Crystal record: TaW3Se5Te3 (Pm)

The starting structure is that of WSe2 (P6_3/mmc), with 1/4 of the W replaced by Ta and 3/8 of the Se replaced by Te in one ordered arrangement.

How was it computed?
PBE+D3(BJ): plane-wave DFT (VASP), gave the structure

Computing times, on virtual CPUs of a shared server
Method | k-points | One run
PBE+D3(BJ) (VASP) | 6×10×3 | 3.3 min on 4 CPUs
One run is the wall time to compute the 12-atom cell from scratch, at fixed geometry with those k-points, plus any analysis of its bands, orbitals and charges, which differs between methods.

The density of states is a broadened average over interpolated bands, and can be 20% or more from the value at the Fermi level itself. The orbitals' densities at the program's own Fermi level add up to more than the PBE+D3(BJ) density of states. Two such values in three are over 10% too low, and some by half.

Where are the atoms?
data_TaW3Se5Te3
_symmetry_space_group_name_H-M 'Pm'
_symmetry_Int_Tables_number 6
_cell_length_a 5.88
_cell_length_b 3.397
_cell_length_c 13.138
_cell_angle_alpha 90
_cell_angle_beta 90.14
_cell_angle_gamma 90
loop_
_atom_site_label
_atom_site_fract_x
_atom_site_fract_y
_atom_site_fract_z
Se1 0.1652 0 0.3837
Se2 0.3347 0.5 0.6066
Se3 0.6678 0.5 0.3876
Se4 0.8317 0 0.6134
Se5 0.6653 0.5 0.1347
Te1 0.3387 0.5 0.8847
Te2 0.1641 0 0.1193
Te3 0.8317 0 0.8776
Ta1 0.1788 0 0.7347
W1 0.3381 0.5 0.2614
W2 0.6574 0.5 0.7352
W3 0.8266 0 0.2612

What does the calculation predict?
Method | Formation energy (eV/atom) | Volume per atom (Å³) | Density of states within 0.4 eV of E_F (states/eV per atom)
PBE+D3(BJ) | −0.402 | 21.87 | 0.29

It has no band gap in PBE+D3(BJ), and the states at the Fermi level are mainly W d and Ta d.